Relaxed structures: ZnTe

In ZnTe, one Zn atom in 18 was replaced by Sc or Ta. All runs used one cell of 36 atoms, in which the atoms and the lattice relaxed.

Sc substituting for Zn in ZnTe (P63mc), 1 in 18, spin-polarized, relaxed in r2SCAN:
{"group": "R3m", "cell": {"a": 13.032, "c": 21.43}, "sites": [["Sc", "3a", 0, 0, 0.2209], ["Te", "3a", 0, 0, 0.0886], ["Te", "3a", 0, 0, 0.4289], ["Te", "3a", 0, 0, 0.7621], ["Te", "9b", 0.2162, 0.4324, 0.932], ["Te", "9b", 0.222, 0.111, 0.5956], ["Te", "9b", 0.2221, 0.4443, 0.5949], ["Te", "18c", 0.0004, 0.3326, 0.7627], ["Zn", "3a", 0, 0, 0.5535], ["Zn", "3a", 0, 0, 0.8864], ["Zn", "9b", 0.2204, 0.4408, 0.7188], ["Zn", "9b", 0.2212, 0.4424, 0.0563], ["Zn", "9b", 0.2219, 0.1109, 0.7201], ["Zn", "18c", 0.0009, 0.3364, 0.22]]}

Sc substituting for Zn in ZnTe (P63mc), 1 in 18, spin-polarized, relaxed in PBEsol:
{"group": "R3m", "cell": {"a": 12.955, "c": 21.172}, "sites": [["Sc", "3a", 0, 0, 0.5536], ["Te", "3a", 0, 0, 0.0954], ["Te", "3a", 0, 0, 0.4214], ["Te", "3a", 0, 0, 0.762], ["Te", "9b", 0.2167, 0.4334, 0.265], ["Te", "9b", 0.222, 0.111, 0.9288], ["Te", "9b", 0.2221, 0.4443, 0.9281], ["Te", "18c", 0.0002, 0.3323, 0.0957], ["Zn", "3a", 0, 0, 0.2202], ["Zn", "3a", 0, 0, 0.8871], ["Zn", "9b", 0.22, 0.44, 0.0524], ["Zn", "9b", 0.2214, 0.4428, 0.3901], ["Zn", "9b", 0.2215, 0.1108, 0.0537], ["Zn", "18c", 0.0014, 0.3367, 0.5535]]}

Ta substituting for Zn in ZnTe (P63mc), 1 in 18, spin-polarized, relaxed in r2SCAN:
{"group": "R3m", "cell": {"a": 13.01, "c": 21.331}, "sites": [["Ta", "3a", 0, 0, 0.2267], ["Te", "3a", 0, 0, 0.0974], ["Te", "3a", 0, 0, 0.4276], ["Te", "3a", 0, 0, 0.7618], ["Te", "9b", 0.2172, 0.4344, 0.9297], ["Te", "9b", 0.2211, 0.1105, 0.9292], ["Te", "9b", 0.222, 0.111, 0.5951], ["Te", "18c", 0.0001, 0.3327, 0.7622], ["Zn", "3a", 0, 0, 0.5528], ["Zn", "3a", 0, 0, 0.8863], ["Zn", "9b", 0.2212, 0.4424, 0.0548], ["Zn", "9b", 0.2219, 0.111, 0.0537], ["Zn", "9b", 0.222, 0.111, 0.7197], ["Zn", "18c", 0.0012, 0.3374, 0.2196]]}

Ta substituting for Zn in ZnTe (P63mc), 1 in 18, spin-polarized, relaxed in PBEsol:
{"group": "R3m", "cell": {"a": 12.912, "c": 21.172}, "sites": [["Ta", "3a", 0, 0, 0.5605], ["Te", "3a", 0, 0, 0.0951], ["Te", "3a", 0, 0, 0.4319], ["Te", "3a", 0, 0, 0.7606], ["Te", "9b", 0.2176, 0.4353, 0.2629], ["Te", "9b", 0.2209, 0.1104, 0.2626], ["Te", "9b", 0.2218, 0.1109, 0.9284], ["Te", "18c", 0.0002, 0.3327, 0.0954], ["Zn", "3a", 0, 0, 0.2194], ["Zn", "3a", 0, 0, 0.8858], ["Zn", "9b", 0.2212, 0.4425, 0.3883], ["Zn", "9b", 0.2218, 0.1109, 0.053], ["Zn", "9b", 0.222, 0.111, 0.3873], ["Zn", "18c", 0.0016, 0.3378, 0.5528]]}
